Cubic Mo6PtAl from first principles

Mo6PtAl was modelled from Mo6AgAl (Pm-3; itself made from Mo3Al by substitution) by replacing Ag by Pt.

The geometry is from PBE (VASP, 500 eV cutoff) under symmetry constraints. Values from the machine-learned potential PET-OMat-S follow a separate relaxation.

Computing times, on virtual CPUs of a shared server
Method | k-points | One run
PBE (VASP) | 8×8×8 | 2.5 min on 1 CPU
r2SCAN (VASP) | 8×8×8 | 3.5 min on 2 CPUs
PET-OMat-S | n/a | under 1 s on 1 CPU
One run is the wall time to compute the 8-atom cell from scratch, at fixed geometry with those k-points, plus any analysis of its bands, orbitals and charges, which differs between methods.

The density of states is a broadened average over interpolated bands, and can be 20% or more from the value at the Fermi level itself.

data_Mo6PtAl
_symmetry_space_group_name_H-M 'Pm-3'
_symmetry_Int_Tables_number 200
_cell_length_a 4.991
_cell_length_b 4.991
_cell_length_c 4.991
_cell_angle_alpha 90
_cell_angle_beta 90
_cell_angle_gamma 90
loop_
_atom_site_label
_atom_site_fract_x
_atom_site_fract_y
_atom_site_fract_z
Al1 0.5 0.5 0.5
Mo1 0 0.2548 0.5
Pt1 0 0 0

Method | Formation energy (eV/atom) | Volume per atom (Å³) | Bulk modulus (GPa) | Density of states at E_F (states/eV per atom)
PBE | −0.188 | 15.54 | n/a | 0.56
PET-OMat-S | −0.204 | 15.53 | 219 | n/a

It has no band gap in PBE, and the states at the Fermi level are mainly Mo d. With 11×11×11 k-points in place of 8×8×8, PBE gives a density of states at E_F of 0.63 states/eV per atom.

At 0 K, PET-OMat-S finds no imaginary vibration in a supercell of 64 atoms.